Crystal record: TaNbAgS4 (P3m1)

The starting structure is a calculated one, made by putting other elements into a structure from the Materials Project or the Crystallography Open Database and relaxing it with the learned potential PET-OMat.

Method
Our DFT code relaxed the cell in r2SCAN+D3(BJ), with our DFT code's soft PAW datasets, plane waves to 500 eV, Gaussian smearing of 0.1 eV. That geometry also served for the hybrid HSE06+D3(BJ) (our DFT code). A copy was also relaxed with rVV10 (our DFT code).

Computing times, on virtual CPUs of a shared Intel Xeon server
Method | k-points | One run
r2SCAN+D3(BJ) (our DFT code) | 13×13×3 | 2.5 min on 1 CPU
r2SCAN+D3(BJ) (VASP) | 13×13×3 | not given
rVV10 (our DFT code) | 13×13×3 | 52 s on 1 CPU
MS-PBEl (VASP) | 13×13×3 | not given
r2SCAN+D3(BJ)-ATM (our DFT code) | 13×13×3 | 71 s on 1 CPU
HSE06+D3(BJ) (our DFT code) | 12×12×3 | 1.9 min on 6 CPUs
HSE03+SOC (our DFT code) | 12×12×3 | 5.4 min on 16 CPUs
One run is the wall time to compute the 7-atom cell from scratch, at fixed geometry with those k-points, plus any analysis of its bands, orbitals and charges, which differs between methods.

The formation energy's elemental references include the S8 molecule. HSE06+D3(BJ) tends to make a metal's bands too wide and its moments too large, so a GGA is often nearer to measurement. The density of states is a broadened average over interpolated bands, and can be 20% or more from the value at the Fermi level itself.

Structure
The crystal is trigonal, P3m1 (No. 156), with a = 3.353 Å, c = 13.363 Å. Its sites are S 1a (0, 0, 0.1781), 1a (0, 0, 0.4065), 1b (1/3, 2/3, 0.6308), 1b (1/3, 2/3, 0.8617); Nb 1a (0, 0, 0.7439); Ag 1a (0, 0, 0.9984); Ta 1b (1/3, 2/3, 0.2940).

Properties
Formation energy (eV/atom): r2SCAN+D3(BJ) gives −1.115, rVV10 gives −0.982
Volume per atom (Å³): r2SCAN+D3(BJ) gives 18.59, rVV10 gives 19.38
Density of states at E_F (states/eV per atom): r2SCAN+D3(BJ) gives 0.39, HSE06+D3(BJ) gives 0.30, rVV10 gives 0.46
Highest phonon at Γ (cm⁻¹): rVV10 gives 403

It has no band gap in r2SCAN+D3(BJ), and the states at the Fermi level are mainly Ta d and Nb d. It has none in HSE06+D3(BJ) or HSE03+SOC either.

Stability
At 0 K, rVV10 finds no imaginary vibration at the zone centre.